Relaxed structures: PtV2Se6

In PtV2Se6, the spins of the V atoms were started parallel, alternating in sign from one plane of V to the next, or absent. Indices refer to the conventional cell of the ordered crystal (C2/m). The atoms, the lattice and the sizes of the moments relaxed in each state.

PtV2Se6 (C2/m), spins ferromagnetic, relaxed in rev-vdW-DF2 (VASP):
{"group": "C2/m", "cell": {"a": 12.906, "b": 3.446, "c": 8.342, "beta": 103.42}, "sites": [["Pt", "2a", 0, 0, 0], ["Se", "4i", 0.0401, 0, 0.3115], ["Se", "4i", 0.1464, 0.5, 0.0494], ["Se", "4i", 0.1775, 0.5, 0.6522], ["V", "4i", 0.1886, 0.5, 0.3643]]}

PtV2Se6 (C2/m), spins alternating (010) planes, relaxed in r2SCAN+D3(BJ) (VASP):
{"group": "C2/m", "cell": {"a": 13.06, "b": 3.474, "c": 8.392, "beta": 103.75}, "sites": [["Pt", "2a", 0, 0, 0], ["Se", "4i", 0.0362, 0, 0.3076], ["Se", "4i", 0.141, 0.5, 0.0386], ["Se", "4i", 0.1844, 0.5, 0.6477], ["V", "4i", 0.1809, 0.5, 0.3505]]}

PtV2Se6 (C2/m), spins alternating (010) planes, relaxed in rev-vdW-DF2 (VASP):
{"group": "C2/m", "cell": {"a": 12.892, "b": 3.438, "c": 8.33, "beta": 103.38}, "sites": [["Pt", "2a", 0, 0, 0], ["Se", "4i", 0.0403, 0, 0.312], ["Se", "4i", 0.1469, 0.5, 0.0505], ["Se", "4i", 0.1774, 0.5, 0.6529], ["V", "4i", 0.1891, 0.5, 0.365]]}

PtV2Se6 (C2/m), no spin, relaxed in r2SCAN+D3(BJ) (VASP):
{"group": "C2/m", "cell": {"a": 12.945, "b": 3.45, "c": 8.348, "beta": 104.28}, "sites": [["Pt", "2a", 0, 0, 0], ["Se", "4i", 0.0403, 0, 0.3094], ["Se", "4i", 0.1437, 0.5, 0.0483], ["Se", "4i", 0.1808, 0.5, 0.6504], ["V", "4i", 0.1873, 0.5, 0.3628]]}

PtV2Se6 (C2/m), no spin, relaxed in rev-vdW-DF2 (VASP):
{"group": "C2/m", "cell": {"a": 12.897, "b": 3.437, "c": 8.331, "beta": 103.39}, "sites": [["Pt", "2a", 0, 0, 0], ["Se", "4i", 0.0403, 0, 0.3119], ["Se", "4i", 0.1469, 0.5, 0.0504], ["Se", "4i", 0.1774, 0.5, 0.6528], ["V", "4i", 0.189, 0.5, 0.3649]]}
